Relaxed structures: MnIn2TiO6

In MnIn2TiO6, one In atom in 6 was replaced by Sn or Pb. All runs used one cell of 30 atoms, in which the atoms and the lattice relaxed.

Sn substituting for In in MnIn2TiO6 (P-6m2), 1 in 6, spin-polarized, relaxed in LDA (VASP):
{"group": "P31m", "cell": {"a": 5.782, "c": 11.992}, "sites": [["In", "1a", 0, 0, 0.7516], ["In", "2b", "1/3", "2/3", 0.2481], ["In", "2b", "1/3", "2/3", 0.7596], ["Mn", "3c", 0, 0.6577, 0.9968], ["O", "1a", 0, 0, 0.0155], ["O", "1a", 0, 0, 0.4977], ["O", "2b", "1/3", "2/3", 0.5106], ["O", "2b", "1/3", "2/3", 0.9874], ["O", "3c", 0, 0.3353, 0.6678], ["O", "3c", 0, 0.3768, 0.3459], ["O", "3c", 0, 0.6304, 0.153], ["O", "3c", 0, 0.6747, 0.8383], ["Sn", "1a", 0, 0, 0.2156], ["Ti", "3c", 0, 0.3363, 0.501]]}

Pb substituting for In in MnIn2TiO6 (P-6m2), 1 in 6, spin-polarized, relaxed in LDA (VASP):
{"group": "P31m", "cell": {"a": 5.794, "c": 11.989}, "sites": [["In", "1a", 0, 0, 0.7529], ["In", "2b", "1/3", "2/3", 0.2468], ["In", "2b", "1/3", "2/3", 0.7602], ["Mn", "3c", 0, 0.6582, 0.9965], ["O", "1a", 0, 0, 0.0113], ["O", "1a", 0, 0, 0.4972], ["O", "2b", "1/3", "2/3", 0.5109], ["O", "2b", "1/3", "2/3", 0.9856], ["O", "3c", 0, 0.3349, 0.6681], ["O", "3c", 0, 0.377, 0.3463], ["O", "3c", 0, 0.6192, 0.1516], ["O", "3c", 0, 0.6743, 0.8376], ["Pb", "1a", 0, 0, 0.2251], ["Ti", "3c", 0, 0.3366, 0.5021]]}
